Orthorhombic BaYCuS2Te from first principles

BaYCuS2Te was modelled from BaLaCuS2Te (Cmcm) by replacing La by Y.

Method
The geometry is from PBEsol (VASP, 520 eV cutoff) under symmetry constraints. Single-point runs followed with the hybrid HSE06 (VASP). Values from the machine-learned potential PET-OMAD-S follow a separate relaxation.

Computing times, on virtual CPUs of a shared AMD EPYC server
Method | k-points | One run
PBEsol (VASP) | 7×7×3 | not given
r2SCAN (GPAW) | 7×7×3 | 28 min on 8 CPUs
SCAN0 (VASP) | 4×4×1 | not given
HSE06 (VASP) | 4×4×1 | not given
PET-OMAD-S | n/a | under 1 s on 1 CPU
One run is the wall time to compute the 12-atom cell from scratch, at fixed geometry with those k-points, plus any analysis of its bands, orbitals and charges, which differs between methods.

A machine-learned potential finds that this structure, once disturbed, distorts and gains at least 21 meV per atom. Spin-orbit coupling is left out of the properties listed below, though the crystal holds Te. The formation energy's elemental references include the S8 molecule.

Structure
The crystal is orthorhombic (Cmcm). Its primitive cell in POSCAR format:
BaYCuS2Te
1.0
2.0257 -7.1797 0
2.0257 7.1797 0
0 0 10.8709
S Cu Te Ba Y
4 2 2 2 2
Direct
0.6149 0.3851 0.577
0.3851 0.6149 0.423
0.3851 0.6149 0.077
0.6149 0.3851 0.923
0.4782 0.5218 0.25
0.5218 0.4782 0.75
0.0928 0.9072 0.25
0.9072 0.0928 0.75
0.7832 0.2168 0.25
0.2168 0.7832 0.75
0 0 0
0 0 0.5

Stability
At 0 K, PET-OMAD-S finds it unstable against strain.

Properties
Property | Method and value
Band gap (eV) | PBEsol gives 0.47, HSE06 gives 1.28
Formation energy (eV/atom) | PBEsol gives −1.560, PET-OMAD-S gives −1.555
Volume per atom (Å³) | PBEsol gives 26.35, PET-OMAD-S gives 26.33
Harmonic-mean electron mass (m_e) | PBEsol gives 0.691
Harmonic-mean hole mass (m_e) | PBEsol gives 0.39

In PBEsol the gap is indirect; the valence edge is mainly Te p and Cu d. SCAN0 typically makes a semiconductor's gap 0.7 eV too wide. The hybrid SCAN0 in the program VASP disagrees on the band gap, giving 2.12 eV.